Relaxed structures from a DFT study of Ru on Al's site in AlN (P63mc)

They can include metastable forms and reference structures, such as a clean host or a free molecule. Learned potentials proposed many of the starting structures, and made any amorphous part.

A periodic cell (Al31N32Ru, charge -1, atomic moments summing to 1.7 μB), relaxed in r2SCAN:
64
Lattice="7.7677 2.6908 -4.9791 -1.5535 8.0724 -4.9791 7.7677 2.6908 4.9791" pbc="T T T"
N 4.659 9.862 -8.043
N 7.771 9.852 -8.034
Al 6.21 8.972 -7.451
Al 3.111 8.973 -7.45
N 4.654 6.282 -5.557
N 7.755 6.568 -5.606
N 3.151 8.975 -5.558
N 6.197 9.009 -5.563
N 9.346 8.996 -5.56
N 10.863 11.624 -5.56
Ru 7.785 4.475 -5.21
Al 4.611 4.485 -4.955
Al 0.02 7.137 -4.952
Al 3.098 7.18 -4.978
Al 6.188 7.217 -4.954
Al 9.332 7.204 -4.957
Al 4.668 9.889 -4.973
Al 7.771 9.86 -4.985
Al 10.876 9.865 -4.958
Al 12.409 12.532 -4.957
N 1.559 4.485 -3.082
N 4.645 4.491 -3.057
N 10.889 4.487 -3.054
N 3.105 7.176 -3.08
N 6.2 7.185 -3.057
N 9.324 7.178 -3.064
N 12.412 7.187 -3.09
N 7.77 9.85 -3.091
N 4.662 9.86 -3.082
N 10.871 9.868 -3.057
N 13.963 9.874 -3.09
N 7.771 4.483 -3.046
Al -0.007 3.642 -2.459
Al 3.1 3.581 -2.479
Al 6.221 3.596 -2.507
Al 9.317 3.59 -2.498
Al 1.562 6.275 -2.473
Al 4.655 6.281 -2.48
Al 7.763 6.268 -2.507
Al 10.87 6.28 -2.472
Al 3.114 8.963 -2.473
Al 6.216 8.978 -2.479
Al 9.319 8.963 -2.471
Al 12.428 8.969 -2.475
N 1.82 0.742 -0.632
N 3.109 3.588 -0.58
N 6.214 3.607 -0.576
N 9.314 3.591 -0.572
N 13.725 6.143 -0.627
N 4.654 6.282 -0.584
N 7.751 6.268 -0.576
N 10.831 6.272 -0.584
N 9.338 8.927 -0.579
N 6.214 8.966 -0.58
Al 3.149 1.794 0.027
Al 4.655 4.493 -0.003
Al 7.766 4.485 0.044
Al 10.881 4.483 -0.006
Al 6.204 7.175 -0.003
Al 9.305 7.157 0.006
N 10.89 4.49 1.888
N 7.768 4.484 2.016
Al 6.163 3.566 2.521
Al 9.374 3.557 2.512

A periodic cell (Al31N32Ru, charge -1, atomic moments summing to 3.4 μB), relaxed in r2SCAN:
64
Lattice="7.7677 2.6908 -4.9791 -1.5535 8.0724 -4.9791 7.7677 2.6908 4.9791" pbc="T T T"
N 4.654 9.866 -8.051
N 7.772 9.863 -8.059
Al 3.106 8.967 -7.459
Al 6.213 8.975 -7.465
N 7.782 6.492 -5.669
N 4.66 6.284 -5.563
N 3.143 8.966 -5.565
N 6.207 8.994 -5.573
N 9.345 8.99 -5.572
N 10.869 11.635 -5.565
Al 0.016 7.177 -4.988
Al 3.106 7.177 -4.98
Al 6.221 7.191 -4.988
Al 9.326 7.198 -4.973
Al 4.667 9.864 -4.961
Al 7.776 9.853 -4.982
Al 10.878 9.866 -4.97
Al 12.419 12.544 -4.976
Ru 7.796 4.49 -4.891
N 1.566 4.492 -3.087
N 4.649 4.483 -3.068
N 10.874 4.478 -3.065
N 3.109 7.176 -3.081
N 6.209 7.178 -3.081
N 9.311 7.17 -3.07
N 12.407 7.185 -3.078
N 7.768 9.84 -3.097
N 4.662 9.855 -3.076
N 10.871 9.865 -3.07
N 13.953 9.881 -3.097
N 7.738 4.47 -2.756
Al 3.098 3.584 -2.483
Al 9.323 3.575 -2.453
Al 1.558 6.277 -2.486
Al 4.662 6.277 -2.49
Al 7.755 6.287 -2.455
Al 10.866 6.274 -2.477
Al 3.112 8.968 -2.479
Al 6.216 8.971 -2.489
Al 9.319 8.964 -2.484
Al 12.426 8.97 -2.48
Al 6.173 3.567 -2.421
N 1.757 0.805 -0.693
N 3.105 3.588 -0.583
N 9.346 3.572 -0.553
N 13.793 6.179 -0.644
N 4.657 6.279 -0.592
N 7.756 6.309 -0.553
N 10.839 6.272 -0.586
N 6.218 8.975 -0.591
N 9.337 8.951 -0.59
N 6.178 3.578 -0.528
Al 3.138 1.789 0.008
Al 4.642 4.493 0.016
Al 7.765 4.486 -0.035
Al 10.886 4.484 0.003
Al 6.201 7.188 -0.001
Al 9.314 7.178 0.008
Al 12.398 7.176 0.004
N 7.762 4.484 1.888
N 10.893 4.495 1.889
Al 9.335 3.574 2.449
Al 6.2 3.584 2.489
Al 7.758 6.296 2.453

A periodic cell (Al31N32Ru, charge +1), relaxed in r2SCAN:
64
Lattice="7.7677 2.6908 -4.9791 -1.5535 8.0724 -4.9791 7.7677 2.6908 4.9791" pbc="T T T"
N 4.659 9.864 -8.041
N 7.77 9.861 -8.041
Al 3.106 8.966 -7.458
Al 6.214 8.97 -7.456
N 4.664 6.276 -5.557
N 7.767 6.388 -5.589
N 3.116 8.966 -5.561
N 6.212 8.977 -5.563
N 9.324 8.979 -5.563
N 10.867 11.653 -5.562
Ru 7.763 4.485 -5.132
Al 3.104 7.176 -4.969
Al 4.663 9.869 -4.978
Al 7.766 9.864 -4.978
Al 10.875 9.866 -4.964
Al 4.605 4.502 -4.942
Al 0.011 7.122 -4.944
Al 6.173 7.214 -4.942
Al 9.359 7.214 -4.943
Al 12.414 12.504 -4.943
N 1.559 4.489 -3.081
N 4.654 4.486 -3.059
N 7.766 4.485 -3.068
N 10.879 4.485 -3.061
N 3.108 7.175 -3.073
N 6.209 7.179 -3.059
N 9.322 7.177 -3.062
N 12.416 7.18 -3.081
N 4.659 9.858 -3.081
N 7.769 9.857 -3.08
N 10.873 9.867 -3.067
N 13.971 9.873 -3.081
Al 3.102 3.583 -2.48
Al 6.199 3.58 -2.478
Al 9.334 3.579 -2.478
Al 1.563 6.279 -2.481
Al 4.656 6.281 -2.473
Al 7.766 6.293 -2.478
Al 10.873 6.278 -2.477
Al 3.11 8.961 -2.48
Al 6.215 8.975 -2.48
Al 9.324 8.971 -2.48
Al 12.426 8.97 -2.483
N 1.644 0.843 -0.609
N 3.102 3.585 -0.579
N 6.217 3.594 -0.573
N 9.313 3.591 -0.574
N 13.885 6.224 -0.609
N 4.655 6.281 -0.581
N 7.762 6.272 -0.574
N 10.866 6.275 -0.584
N 6.213 8.974 -0.579
N 9.328 8.963 -0.583
Al 3.158 1.81 0.036
Al 4.656 4.493 0
Al 7.766 4.485 0.027
Al 10.874 4.486 0.001
Al 6.204 7.174 0
Al 9.319 7.171 0.001
N 10.882 4.488 1.899
N 7.764 4.486 1.98
Al 6.177 3.568 2.452
Al 9.353 3.568 2.452
Al 7.765 6.319 2.452

A periodic cell (Al31N32Ru, charge +3, atomic moments summing to 1.7 μB), relaxed in r2SCAN:
64
Lattice="7.7677 2.6908 -4.9791 -1.5535 8.0724 -4.9791 7.7677 2.6908 4.9791" pbc="T T T"
N 4.661 9.864 -8.045
N 7.764 9.866 -8.048
Al 6.214 8.964 -7.452
N 4.66 6.279 -5.564
N 7.77 6.287 -5.56
N 3.105 8.965 -5.563
N 6.218 8.968 -5.56
N 9.311 8.972 -5.564
N 10.867 11.666 -5.564
Ru 7.765 4.487 -5.04
Al 3.099 7.179 -4.964
Al 4.662 9.861 -4.978
Al 7.764 9.86 -4.97
Al 10.872 9.867 -4.967
Al 4.578 4.531 -4.938
Al 6.132 7.223 -4.936
Al 9.399 7.228 -4.935
Al 12.421 12.462 -4.936
N 1.555 4.487 -3.073
N 4.659 4.488 -3.069
N 7.765 4.485 -3.136
N 10.874 4.487 -3.07
N 3.106 7.175 -3.071
N 6.209 7.175 -3.067
N 9.323 7.175 -3.065
N 12.425 7.176 -3.07
N 4.659 9.862 -3.073
N 7.766 9.863 -3.065
N 10.873 9.867 -3.074
N 13.979 9.868 -3.069
Al 6.144 3.549 -2.456
Al 9.39 3.548 -2.453
Al 3.101 3.587 -2.482
Al 1.565 6.277 -2.482
Al 4.649 6.284 -2.466
Al 10.879 6.279 -2.473
Al 7.766 6.358 -2.455
Al 3.113 8.958 -2.482
Al 6.212 8.975 -2.481
Al 9.33 8.98 -2.481
Al 12.42 8.974 -2.489
Al 10.869 11.646 -2.481
N 1.555 0.895 -0.582
N 3.108 3.59 -0.583
N 6.219 3.591 -0.581
N 9.313 3.591 -0.578
N 4.654 6.282 -0.578
N 7.767 6.271 -0.58
N 10.877 6.274 -0.581
N 13.976 6.272 -0.582
N 6.212 8.966 -0.583
N 9.323 8.971 -0.584
Al 3.189 1.839 0.041
Al 4.661 4.503 0.003
Al 7.766 4.484 0.007
Al 10.878 4.489 0.008
Al 6.198 7.166 0.004
Al 9.327 7.175 0.001
Al 7.769 9.771 0.041
N 7.765 4.486 1.942
N 10.876 4.488 1.914
Al 6.193 3.574 2.393
Al 9.34 3.576 2.395
Al 7.768 6.303 2.393

A periodic cell (Al31N32Ru, charge -3, atomic moments summing to 1.7 μB), relaxed in r2SCAN:
64
Lattice="7.7677 2.6908 -4.9791 -1.5535 8.0724 -4.9791 7.7677 2.6908 4.9791" pbc="T T T"
N 4.641 9.838 -8.029
N 7.792 9.828 -8.028
Al 3.088 8.968 -7.441
Al 6.213 8.964 -7.449
N 7.753 6.429 -5.711
N 4.642 6.289 -5.556
N 9.353 8.946 -5.551
N 6.201 8.974 -5.559
N 10.911 11.643 -5.55
N 3.1 8.961 -5.549
Al 4.714 4.481 -4.974
Al 6.243 7.13 -4.974
Al 9.272 7.104 -4.963
Al -0.029 7.24 -4.968
Al 3.093 7.182 -4.961
Al 7.785 9.829 -4.977
Al 4.643 9.852 -4.968
Al 10.877 9.864 -4.961
Al 12.465 12.633 -4.964
Ru 7.774 4.482 -4.415
N 1.571 4.483 -3.092
N 4.625 4.485 -3.057
N 3.109 7.174 -3.059
N 6.195 7.205 -3.057
N 12.4 7.201 -3.093
N 7.765 9.841 -3.095
N 4.67 9.852 -3.091
N 10.866 9.871 -3.061
N 13.945 9.878 -3.094
N 10.919 4.483 -3.049
N 9.335 7.206 -3.049
Al 3.088 3.577 -2.477
Al 6.185 3.57 -2.47
Al 9.357 3.566 -2.469
Al 1.565 6.247 -2.462
Al 4.667 6.274 -2.481
Al 7.768 6.311 -2.47
Al 10.878 6.282 -2.469
Al 3.139 8.975 -2.462
Al 6.213 8.99 -2.478
Al 9.313 8.986 -2.462
Al 12.422 8.973 -2.474
N 7.772 4.481 -2.353
N 1.684 0.821 -0.737
N 13.844 6.215 -0.731
N 3.09 3.582 -0.584
N 4.661 6.277 -0.586
N 10.864 6.286 -0.58
N 6.21 8.985 -0.585
N 9.323 8.978 -0.57
N 6.12 3.543 -0.538
N 9.421 3.529 -0.537
N 7.76 6.381 -0.539
Al 7.77 4.483 -0.232
Al 3.036 1.785 0.012
Al 4.625 4.479 0.009
Al 10.915 4.487 0.003
Al 6.201 7.207 0.008
Al 9.325 7.197 0.011
N 7.764 4.487 1.772
N 10.896 4.498 1.884
Al 6.228 3.606 2.435
Al 9.3 3.599 2.429
Al 7.758 6.257 2.434

A periodic cell (Al31N32Ru, charge -2, atomic moments summing to 2.5 μB), relaxed in r2SCAN:
64
Lattice="7.7677 2.6908 -4.9791 -1.5535 8.0724 -4.9791 7.7677 2.6908 4.9791" pbc="T T T"
N 4.65 9.862 -8.052
N 7.78 9.853 -8.049
Al 3.101 8.97 -7.458
Al 6.211 8.976 -7.462
N 7.756 6.479 -5.683
N 4.649 6.285 -5.568
N 3.125 8.964 -5.565
N 6.202 8.993 -5.571
N 9.347 8.971 -5.567
N 10.885 11.636 -5.567
Al -0.001 7.194 -4.985
Al 3.099 7.179 -4.98
Al 6.221 7.171 -4.987
Al 9.298 7.154 -4.983
Al 7.78 9.842 -4.978
Al 4.654 9.862 -4.97
Al 10.877 9.864 -4.975
Al 12.435 12.587 -4.983
Ru 7.771 4.481 -4.691
N 1.568 4.488 -3.09
N 4.649 4.484 -3.074
N 10.892 4.48 -3.07
N 3.11 7.173 -3.078
N 6.209 7.185 -3.074
N 9.319 7.185 -3.073
N 12.399 7.193 -3.094
N 7.766 9.841 -3.095
N 4.665 9.851 -3.09
N 10.869 9.869 -3.074
N 13.951 9.882 -3.094
Al 3.101 3.584 -2.489
Al 6.198 3.579 -2.458
Al 9.344 3.574 -2.454
N 7.772 4.482 -2.546
Al 1.561 6.265 -2.481
Al 4.667 6.274 -2.493
Al 7.767 6.296 -2.457
Al 10.867 6.277 -2.482
Al 3.122 8.969 -2.48
Al 6.213 8.976 -2.489
Al 9.317 8.973 -2.48
Al 12.423 8.971 -2.484
N 1.729 0.795 -0.705
N 13.801 6.188 -0.703
N 3.099 3.585 -0.594
N 4.66 6.278 -0.596
N 10.848 6.276 -0.592
N 6.212 8.976 -0.593
N 9.334 8.955 -0.587
N 6.151 3.563 -0.541
N 9.381 3.552 -0.54
N 7.757 6.344 -0.54
Al 7.766 4.485 -0.127
Al 3.091 1.784 -0.005
Al 4.634 4.486 0.004
Al 10.901 4.485 0.001
Al 6.199 7.196 0.004
Al 9.321 7.182 0.008
Al 12.435 7.171 -0.008
N 7.765 4.486 1.833
N 10.895 4.498 1.884
Al 6.211 3.595 2.454
Al 9.319 3.588 2.45
Al 7.759 6.277 2.453

A periodic cell (Al31N32Ru, atomic moments summing to 0.8 μB), relaxed in r2SCAN:
64
Lattice="7.7677 2.6908 -4.9791 -1.5535 8.0724 -4.9791 7.7677 2.6908 4.9791" pbc="T T T"
N 4.66 9.869 -8.045
N 7.772 9.854 -8.034
Al 3.113 8.973 -7.456
Al 6.209 8.972 -7.455
N 4.648 6.285 -5.56
N 7.723 6.451 -5.588
N 3.146 8.973 -5.561
N 6.205 8.992 -5.563
N 9.329 8.98 -5.563
N 10.869 11.647 -5.563
Ru 7.82 4.453 -5.2
Al 3.098 7.18 -4.976
Al 9.327 7.198 -4.952
Al 4.67 9.882 -4.974
Al 7.767 9.861 -4.983
Al 10.872 9.867 -4.961
Al 12.411 12.54 -4.953
Al 4.604 4.505 -4.946
Al 0.032 7.12 -4.943
Al 6.168 7.212 -4.946
N 1.551 4.483 -3.076
N 4.644 4.492 -3.054
N 7.777 4.479 -3.069
N 10.887 4.486 -3.055
N 3.103 7.177 -3.077
N 6.199 7.185 -3.054
N 9.318 7.173 -3.066
N 12.41 7.187 -3.09
N 7.769 9.849 -3.089
N 4.66 9.868 -3.076
N 10.867 9.87 -3.064
N 13.962 9.875 -3.089
Al -0.016 3.634 -2.485
Al 3.098 3.581 -2.477
Al 6.214 3.595 -2.498
Al 9.325 3.585 -2.489
Al 1.562 6.275 -2.477
Al 4.651 6.283 -2.475
Al 7.76 6.274 -2.498
Al 10.869 6.28 -2.476
Al 3.114 8.963 -2.477
Al 6.215 8.98 -2.477
Al 9.32 8.962 -2.478
Al 12.422 8.972 -2.481
N 1.777 0.768 -0.622
N 3.095 3.579 -0.577
N 6.214 3.604 -0.575
N 9.313 3.591 -0.571
N 13.808 6.229 -0.609
N 4.65 6.285 -0.583
N 7.753 6.269 -0.575
N 10.85 6.274 -0.583
N 9.337 8.933 -0.583
N 6.215 8.983 -0.577
Al 3.171 1.793 0.037
Al 4.649 4.495 -0.004
Al 7.766 4.485 0.039
Al 10.878 4.486 -0.003
Al 6.199 7.18 -0.004
Al 9.312 7.158 0.005
N 10.89 4.491 1.891
N 7.774 4.481 2.013
Al 6.165 3.578 2.494
Al 9.38 3.553 2.482

A periodic cell (Al31N32Ru, charge +2, atomic moments summing to 0.9 μB), relaxed in r2SCAN:
64
Lattice="7.7677 2.6908 -4.9791 -1.5535 8.0724 -4.9791 7.7677 2.6908 4.9791" pbc="T T T"
N 7.769 9.862 -8.051
N 4.66 9.864 -8.039
Al 3.101 8.96 -7.457
Al 6.217 8.967 -7.457
N 4.666 6.281 -5.561
N 7.801 6.329 -5.579
N 3.111 8.969 -5.56
N 6.219 8.968 -5.564
N 9.321 8.974 -5.565
N 10.866 11.656 -5.562
Ru 7.716 4.48 -5.085
Al 3.103 7.181 -4.967
Al 4.667 9.862 -4.975
Al 7.769 9.862 -4.978
Al 10.875 9.864 -4.965
Al 4.582 4.523 -4.939
Al 6.168 7.211 -4.949
Al 9.389 7.223 -4.931
Al 12.422 12.463 -4.934
N 1.556 4.488 -3.077
N 4.654 4.486 -3.064
N 7.76 4.483 -3.102
N 10.875 4.487 -3.059
N 3.11 7.175 -3.073
N 6.209 7.18 -3.072
N 9.322 7.175 -3.056
N 12.423 7.176 -3.068
N 4.658 9.863 -3.071
N 7.768 9.86 -3.079
N 10.875 9.866 -3.07
N 13.976 9.872 -3.079
Al 3.099 3.583 -2.478
Al 6.168 3.566 -2.46
Al 9.354 3.561 -2.474
Al 1.564 6.28 -2.483
Al 4.655 6.283 -2.472
Al 7.758 6.322 -2.472
Al 10.875 6.278 -2.471
Al 3.109 8.959 -2.479
Al 6.217 8.975 -2.483
Al 9.326 8.977 -2.48
Al 12.425 8.973 -2.486
N 1.594 0.899 -0.611
N 3.111 3.588 -0.577
N 6.221 3.591 -0.574
N 9.313 3.59 -0.582
N 13.92 6.229 -0.571
N 4.657 6.28 -0.58
N 7.767 6.271 -0.582
N 10.868 6.274 -0.578
N 6.221 8.97 -0.583
N 9.323 8.976 -0.584
Al 3.169 1.822 0.044
Al 4.663 4.498 0.007
Al 7.769 4.485 0.016
Al 10.874 4.485 0.005
Al 6.205 7.17 -0.001
Al 9.32 7.18 0
Al 7.775 9.817 0.03
N 10.878 4.487 1.905
N 7.761 4.485 1.958
Al 6.187 3.573 2.429
Al 9.343 3.571 2.423
Al 7.765 6.309 2.42

A periodic cell (Al31N32Ru, charge -5), relaxed in r2SCAN:
64
Lattice="7.7677 2.6908 -4.9791 -1.5535 8.0724 -4.9791 7.7677 2.6908 4.9791" pbc="T T T"
N 4.625 9.807 -7.978
N 7.806 9.783 -7.968
Al 6.21 8.944 -7.417
Al 3.06 8.975 -7.401
N 7.748 6.478 -5.782
N 4.612 6.305 -5.559
N 6.19 8.942 -5.537
N 9.373 8.908 -5.519
N 3.051 8.979 -5.511
N 10.954 11.645 -5.519
Al 4.628 9.843 -4.982
Al 7.792 9.806 -5.005
Al 4.796 4.513 -4.936
Al 6.255 7.043 -4.937
Al 9.253 6.999 -4.909
Al 3.062 7.2 -4.942
Al -0.127 7.34 -4.903
Al 10.878 9.864 -4.942
Al 12.547 12.702 -4.908
Ru 7.817 4.457 -4.481
N 1.579 4.475 -3.106
N 12.395 7.215 -3.112
N 4.681 9.849 -3.105
N 7.762 9.83 -3.126
N 13.929 9.874 -3.113
N 4.609 4.486 -3.029
N 10.966 4.492 -2.988
N 3.111 7.173 -3.036
N 6.186 7.219 -3.03
N 9.355 7.235 -3
N 10.849 9.88 -3.041
Al 6.235 3.587 -2.554
Al 9.327 3.583 -2.554
Al 7.778 6.261 -2.554
Al 3.084 3.568 -2.475
Al 4.671 6.272 -2.468
Al 6.219 8.998 -2.475
Al 12.409 8.979 -2.471
Al 1.577 6.219 -2.426
Al 10.893 6.294 -2.437
Al 3.169 8.978 -2.426
Al 9.292 9.006 -2.422
N 7.777 4.479 -2.293
N 1.713 0.804 -0.851
N 13.802 6.195 -0.801
N 3.098 3.585 -0.592
N 4.661 6.277 -0.58
N 10.886 6.312 -0.558
N 6.212 8.977 -0.593
N 6.114 3.531 -0.549
N 9.448 3.514 -0.545
N 7.766 6.393 -0.549
N 9.284 9.012 -0.532
Al 7.775 4.479 -0.305
Al 4.629 4.47 -0.011
Al 10.939 4.493 -0.026
Al 6.21 7.209 -0.011
Al 9.325 7.215 -0.003
Al 2.9 1.82 0.077
N 7.76 4.489 1.728
N 10.903 4.506 1.854
Al 6.225 3.607 2.391
Al 9.303 3.598 2.351
Al 7.756 6.26 2.389

A periodic cell (Al31N32Ru, charge -4, atomic moments summing to 0.9 μB), relaxed in r2SCAN:
64
Lattice="7.7677 2.6908 -4.9791 -1.5535 8.0724 -4.9791 7.7677 2.6908 4.9791" pbc="T T T"
N 4.628 9.802 -7.994
N 7.808 9.8 -7.989
Al 3.069 8.967 -7.412
Al 6.215 8.956 -7.437
N 7.73 6.464 -5.746
N 4.624 6.298 -5.554
N 6.19 8.979 -5.553
N 9.364 8.917 -5.525
N 3.06 8.974 -5.521
N 10.939 11.643 -5.526
Al 4.699 4.484 -4.983
Al 6.233 7.14 -4.985
Al 7.795 9.822 -4.994
Al 4.622 9.853 -4.969
Al 9.254 7.028 -4.919
Al 3.068 7.197 -4.944
Al -0.097 7.302 -4.923
Al 10.878 9.861 -4.95
Al 12.511 12.676 -4.924
Ru 7.842 4.46 -4.466
N 1.583 4.476 -3.096
N 4.648 4.477 -3.069
N 6.215 7.189 -3.07
N 12.401 7.209 -3.1
N 4.683 9.845 -3.093
N 7.766 9.838 -3.112
N 13.938 9.876 -3.104
N 10.955 4.484 -3.005
N 3.123 7.165 -3.041
N 9.363 7.238 -3.009
N 10.858 9.876 -3.047
Al 6.226 3.547 -2.507
Al 3.101 3.574 -2.481
Al 9.337 3.58 -2.526
Al 4.686 6.263 -2.482
Al 7.812 6.284 -2.51
Al 10.888 6.286 -2.456
Al 6.225 8.98 -2.482
Al 12.415 8.978 -2.475
Al 1.578 6.229 -2.433
Al 3.162 8.97 -2.434
Al 9.305 9.005 -2.434
N 7.76 4.484 -2.326
N 1.686 0.82 -0.799
N 13.801 6.212 -0.756
N 9.432 3.523 -0.552
N 3.097 3.59 -0.595
N 4.664 6.275 -0.589
N 10.854 6.293 -0.572
N 6.207 8.976 -0.595
N 6.112 3.536 -0.543
N 7.761 6.389 -0.546
N 9.293 9.007 -0.542
Al 7.77 4.481 -0.283
Al 4.627 4.475 0.001
Al 10.926 4.482 -0.014
Al 6.205 7.207 -0.002
Al 9.314 7.213 0.007
Al 2.943 1.817 0.062
N 7.758 4.489 1.747
N 10.899 4.501 1.867
Al 6.227 3.604 2.422
Al 9.297 3.602 2.383
Al 7.758 6.26 2.413

A periodic cell (Al77N78Ru, charge -1, atomic moments summing to 1.7 μB), relaxed in r2SCAN:
156
Lattice="10.8748 2.6908 4.9791 6.2141 5.3816 -9.9581 -1.5535 8.0724 9.9581" pbc="T T T"
Al 7.762 6.285 -7.497
N 4.655 6.279 -5.577
N 7.765 6.281 -5.573
N 10.87 6.275 -5.554
Al 4.656 4.492 -4.98
Al 7.762 4.496 -4.975
Al 6.209 7.181 -4.998
Al 9.315 7.175 -4.977
Al 12.425 7.176 -4.969
N 4.664 4.489 -3.077
N 7.77 4.487 -3.069
N 6.214 7.178 -3.087
N 9.322 7.172 -3.07
N 12.423 7.174 -3.062
N 15.529 7.159 -3.061
N 7.764 9.862 -3.077
N 10.861 9.872 -3.064
N 13.959 9.872 -3.06
Al 3.108 3.59 -2.48
Al 6.214 3.591 -2.484
Al 4.664 6.281 -2.489
Al 7.763 6.283 -2.49
Al 10.874 6.273 -2.472
Al 13.979 6.274 -2.482
Al 6.212 8.968 -2.487
Al 9.315 8.967 -2.482
Al 12.418 8.972 -2.479
Al 15.537 8.974 -2.522
N 3.122 3.598 -0.582
N 6.222 3.591 -0.584
N 4.669 6.284 -0.586
N 7.767 6.28 -0.592
N 10.875 6.266 -0.563
N 13.979 6.279 -0.587
N 6.215 8.963 -0.583
N 9.326 8.955 -0.584
N 12.424 8.968 -0.582
N 4.663 11.648 -0.581
N 7.793 11.612 -0.574
N 10.878 11.654 -0.573
N 13.977 11.662 -0.579
Al 3.153 1.798 0.023
Al 1.573 4.519 0.019
Al 4.668 4.49 0.008
Al 7.766 4.492 0.009
Al 3.122 7.189 0.012
Al 6.218 7.174 0.01
Al 9.319 7.17 0.008
Al 12.432 7.178 0.008
Al 7.777 9.844 0.014
Al 4.663 9.866 0.01
Al 10.872 9.86 0.013
Al 13.982 9.866 -0.001
Al 6.236 12.523 0.021
Al 9.32 12.559 0.012
Al 12.428 12.556 0.013
Al 10.875 4.485 0.07
N -0.002 1.795 1.929
N 3.124 1.802 1.92
N 1.562 4.501 1.916
N 4.657 4.494 1.908
N 7.751 4.496 1.894
N 3.111 7.183 1.911
N 6.209 7.179 1.909
N 9.304 7.183 1.894
N 12.443 7.185 1.893
N 4.658 9.865 1.911
N 7.761 9.863 1.913
N 10.87 9.859 1.915
N 13.987 9.868 1.902
N 6.215 12.543 1.918
N 12.425 12.549 1.911
N 9.319 12.557 1.916
N 15.535 12.555 1.904
N 10.877 4.483 2.019
Al 3.102 3.592 2.501
Al 6.206 3.596 2.513
Al 9.272 3.561 2.523
Al 1.555 6.285 2.5
Al 4.657 6.283 2.505
Al 7.765 6.28 2.503
Al 10.874 6.334 2.522
Al 3.106 8.971 2.504
Al 6.21 8.971 2.505
Al 9.311 8.969 2.514
Al 12.435 8.973 2.506
Al 4.658 11.663 2.501
Al 7.765 11.66 2.505
Al 10.87 11.655 2.503
Al 13.983 11.66 2.497
Al 12.432 14.341 2.516
Al 9.326 14.354 2.506
N 9.066 3.448 4.354
N -0.008 3.595 4.381
N 3.09 3.59 4.402
N 6.154 3.592 4.407
N 1.553 6.284 4.399
N 4.648 6.286 4.405
N 7.745 6.287 4.399
N 10.868 6.567 4.352
N 3.104 8.973 4.4
N 6.205 8.977 4.405
N 9.285 9.01 4.408
N 12.455 9.014 4.402
N 4.657 11.662 4.402
N 7.758 11.673 4.404
N 10.863 11.651 4.401
N 13.987 11.666 4.4
N 12.402 14.304 4.41
Ru 10.883 4.479 4.763
Al 1.539 4.485 4.979
Al 4.631 4.491 4.995
Al 7.718 4.487 5.001
Al 3.098 7.183 4.996
Al 6.203 7.182 4.993
Al 9.292 7.208 5
Al 1.554 9.873 4.989
Al 4.654 9.872 4.992
Al 7.751 9.888 4.999
Al 10.869 9.858 4.988
Al 12.416 12.534 4.995
Al 9.318 12.556 4.992
Al 13.962 15.214 5
N 0.003 7.157 6.874
N 3.103 7.181 6.896
N 6.204 7.182 6.893
N 9.301 7.187 6.896
N 1.572 9.876 6.874
N 4.663 9.871 6.887
N 7.761 9.878 6.9
N 10.871 9.867 6.894
N 12.42 12.546 6.898
N 9.321 12.556 6.893
Al 10.87 6.275 7.436
Al 1.553 6.27 7.491
Al 4.655 6.281 7.488
Al 7.761 6.28 7.48
Al 0.052 8.941 7.5
Al 3.113 8.977 7.495
Al 6.212 8.973 7.483
Al 9.316 8.97 7.479
Al 7.77 11.668 7.493
Al 10.866 11.657 7.493
N 0.257 8.826 9.331
N 3.166 8.974 9.389
N 6.229 8.968 9.379
N 9.322 8.971 9.374
N 7.777 11.667 9.4
N 10.865 11.664 9.401
Al 9.32 7.175 9.959
Al 4.689 9.872 9.98
Al 7.775 9.862 9.97
Al 10.873 9.86 9.969
N 7.768 9.848 11.856
N 4.672 9.872 11.881
Al 9.323 8.97 12.459
